Relaxed structures: Hg2Zn2S3Se

In Hg2Zn2S3Se, one S atom in 12 (next to 1 Hg and 3 Zn) was replaced by Cl or Sb. All runs used one cell of 32 atoms, in which the atoms and the lattice relaxed.

Cl substituting for S (next to 1 Hg and 3 Zn) in Hg2Zn2S3Se (P3m1), 1 in 12, relaxed in PBEsol (VASP):
{"group": "P3m1", "cell": {"a": 8.03, "c": 13.552}, "sites": [["Cl", "1a", 0, 0, 0.7806], ["Hg", "1a", 0, 0, 0.0469], ["Hg", "1b", "1/3", "2/3", 0.28], ["Hg", "3d", 0.0252, 0.5126, 0.9718], ["Hg", "3d", 0.3334, 0.1667, 0.2611], ["S", "1a", 0, 0, 0.3375], ["S", "1c", "2/3", "1/3", 0.5628], ["S", "3d", 0.0003, 0.5002, 0.7857], ["S", "3d", 0.1665, 0.3331, 0.5591], ["S", "3d", 0.5032, 0.0063, 0.3406], ["Se", "1b", "1/3", "2/3", 0.0801], ["Se", "3d", 0.3623, 0.1812, 0.0671], ["Zn", "1a", 0, 0, 0.5083], ["Zn", "1c", "2/3", "1/3", 0.7337], ["Zn", "3d", 0.1781, 0.3561, 0.7281], ["Zn", "3d", 0.5016, 0.0032, 0.5098]]}

Sb substituting for S (next to 1 Hg and 3 Zn) in Hg2Zn2S3Se (P3m1), 1 in 12, relaxed in PBEsol (VASP):
{"group": "P3m1", "cell": {"a": 8.021, "c": 13.462}, "sites": [["Hg", "1a", 0, 0, 0.9857], ["Hg", "1b", "1/3", "2/3", 0.2569], ["Hg", "3d", 0.3357, 0.1679, 0.2687], ["Hg", "3d", 0.503, 0.0059, 0.9752], ["S", "1a", 0, 0, 0.3416], ["S", "1c", "2/3", "1/3", 0.5605], ["S", "3d", 0.0048, 0.5024, 0.3389], ["S", "3d", 0.169, 0.3379, 0.5601], ["S", "3d", 0.5009, 0.0017, 0.7892], ["Sb", "1a", 0, 0, 0.7919], ["Se", "1b", "1/3", "2/3", 0.063], ["Se", "3d", 0.3385, 0.1692, 0.0743], ["Zn", "1a", 0, 0, 0.5144], ["Zn", "1c", "2/3", "1/3", 0.7339], ["Zn", "3d", 0.0017, 0.5009, 0.5104], ["Zn", "3d", 0.1755, 0.351, 0.7337]]}
